Relaxed structures: SrIrIn2

In SrIrIn2, a fraction x of the Ir atoms was replaced by Co. Every composition used one cell of 8 atoms with 2 of these sites, and the atoms and the lattice relaxed.

SrIrIn2 (Cmcm), relaxed in r2SCAN+rVV10 (our DFT code):
{"group": "Cmcm", "cell": {"a": 4.366, "b": 10.963, "c": 7.959}, "sites": [["In", "8f", 0, 0.3447, 0.5534], ["Ir", "4c", 0, 0.2184, 0.25], ["Sr", "4c", 0, 0.0605, 0.75]]}

SrIrIn2 (Cmcm), relaxed in HSE06 (our DFT code):
{"group": "Cmcm", "cell": {"a": 4.426, "b": 11.045, "c": 7.942}, "sites": [["In", "8f", 0, 0.3417, 0.5542], ["Ir", "4c", 0, 0.218, 0.25], ["Sr", "4c", 0, 0.0594, 0.75]]}

SrIrIn2 (Cmcm), relaxed in LDA (SIESTA):
{"group": "Cmcm", "cell": {"a": 4.229, "b": 10.656, "c": 8.016}, "sites": [["In", "8f", 0, 0.3493, 0.5506], ["Ir", "4c", 0, 0.2184, 0.25], ["Sr", "4c", 0, 0.0631, 0.75]]}

Sr2CoIrIn4 (Amm2), relaxed in PBEsol (our DFT code):
{"group": "Amm2", "cell": {"a": 7.817, "b": 4.317, "c": 10.908}, "sites": [["Co", "2b", 0.5, 0, 0.7817], ["In", "4c", 0.203, 0, 0.658], ["In", "4c", 0.3103, 0, 0.3432], ["Ir", "2a", 0, 0, 0.2195], ["Sr", "2a", 0, 0, 0.9404], ["Sr", "2b", 0.5, 0, 0.056]]}

Sr2CoIrIn4 (Amm2), relaxed in r2SCAN+rVV10 (our DFT code):
{"group": "Amm2", "cell": {"a": 7.786, "b": 4.357, "c": 11.036}, "sites": [["Co", "2b", 0.5, 0, 0.7823], ["In", "4c", 0.2025, 0, 0.6602], ["In", "4c", 0.3108, 0, 0.3412], ["Ir", "2a", 0, 0, 0.2187], ["Sr", "2a", 0, 0, 0.9416], ["Sr", "2b", 0.5, 0, 0.0547]]}

Sr2CoIrIn4 (Amm2), relaxed in HSE06 (our DFT code):
{"group": "Amm2", "cell": {"a": 7.849, "b": 4.375, "c": 11.085}, "sites": [["Co", "2b", 0.5, 0, 0.7831], ["In", "4c", 0.2013, 0, 0.6622], ["In", "4c", 0.3109, 0, 0.3387], ["Ir", "2a", 0, 0, 0.2191], ["Sr", "2a", 0, 0, 0.9426], ["Sr", "2b", 0.5, 0, 0.0535]]}

Sr2CoIrIn4 (Amm2), relaxed in LDA (SIESTA):
{"group": "Amm2", "cell": {"a": 7.738, "b": 4.264, "c": 10.674}, "sites": [["Co", "2b", 0.5, 0, 0.7833], ["In", "4c", 0.2058, 0, 0.6557], ["In", "4c", 0.3102, 0, 0.3459], ["Ir", "2a", 0, 0, 0.2183], ["Sr", "2a", 0, 0, 0.9387], ["Sr", "2b", 0.5, 0, 0.0565]]}

SrCoIn2 (Cmcm), relaxed in PBEsol (our DFT code):
{"group": "Cmcm", "cell": {"a": 4.301, "b": 10.988, "c": 7.626}, "sites": [["Co", "4c", 0, 0.2193, 0.25], ["In", "8f", 0, 0.3386, 0.5551], ["Sr", "4c", 0, 0.0537, 0.75]]}

SrCoIn2 (Cmcm), relaxed in r2SCAN+rVV10 (our DFT code):
{"group": "Cmcm", "cell": {"a": 4.326, "b": 11.172, "c": 7.612}, "sites": [["Co", "4c", 0, 0.219, 0.25], ["In", "8f", 0, 0.3363, 0.5556], ["Sr", "4c", 0, 0.0525, 0.75]]}

SrCoIn2 (Cmcm), relaxed in HSE06 (our DFT code):
{"group": "Cmcm", "cell": {"a": 4.32, "b": 11.221, "c": 7.721}, "sites": [["Co", "4c", 0, 0.218, 0.25], ["In", "8f", 0, 0.3344, 0.5568], ["Sr", "4c", 0, 0.0519, 0.75]]}

SrCoIn2 (Cmcm), relaxed in LDA (SIESTA):
{"group": "Cmcm", "cell": {"a": 4.258, "b": 10.748, "c": 7.488}, "sites": [["Co", "4c", 0, 0.2171, 0.25], ["In", "8f", 0, 0.3406, 0.5539], ["Sr", "4c", 0, 0.0541, 0.75]]}
